Computed properties of GaGePb (R-3m)

GaGePb was modelled from GaGeSb (R-3m) by replacing Sb by Pb.

The geometry is from r2SCAN (our DFT code, 500 eV cutoff) under symmetry constraints. Values from PBEsol (our DFT code), the machine-learned potential MACE-MPA-0 and optPBE-vdW (VASP) follow a separate relaxation.

Computing times, on virtual CPUs of a shared AMD EPYC server
Method | k-points | One run
r2SCAN (our DFT code) | 11×11×11 | 1.7 min on 1 CPU
PBEsol (our DFT code) | 11×11×11 | 76 s on 1 CPU
optPBE-vdW (VASP) | 11×11×11 | not given
r2SCAN+SOC (our DFT code) | 11×11×11 | 62 s on 4 CPUs
HSE06 (our DFT code) | 9×9×9 | 34 s on 16 CPUs
MACE-MPA-0 | n/a | under 1 s on 1 CPU
One run is the wall time to compute the 6-atom cell from scratch, at fixed geometry with those k-points, plus any analysis of its bands, orbitals and charges, which differs between methods.

A machine-learned potential finds that this structure, once disturbed, distorts and gains at least 60 meV per atom. optPBE-vdW is a nonlocal van der Waals functional whose exchange was fitted to molecular dimers. The density of states is a broadened average over interpolated bands, and can be 20% or more from the value at the Fermi level itself.

The crystal is trigonal, R-3m (No. 166, hexagonal axes), with a = 4.108 Å, c = 34.512 Å. Its sites are Ga 6c (0, 0, 0.0352); Ge 6c (0, 0, 0.1783); Pb 6c (0, 0, 0.2580).

At 0 K, r2SCAN finds no imaginary vibration at the zone centre, though PBEsol finds almost no stiffness against one strain. In r2SCAN it is unstable against its elements.

Formation energy (eV/atom): r2SCAN gives 0.203, PBEsol gives 0.244, MACE-MPA-0 gives 0.221, optPBE-vdW gives 0.208
Volume per atom (Å³): r2SCAN gives 28.02, PBEsol gives 27.67, MACE-MPA-0 gives 29.03, optPBE-vdW gives 29.80
Bulk modulus (GPa): MACE-MPA-0 gives 36
Density of states at E_F (states/eV per atom): r2SCAN gives 0.30, PBEsol gives 0.33, optPBE-vdW gives 0.38
Highest phonon at Γ (cm⁻¹): r2SCAN gives 260, PBEsol gives 261, MACE-MPA-0 gives 214

It has no band gap in r2SCAN, and the states at the Fermi level are mainly Pb p and Ga p. It has none in HSE06 either.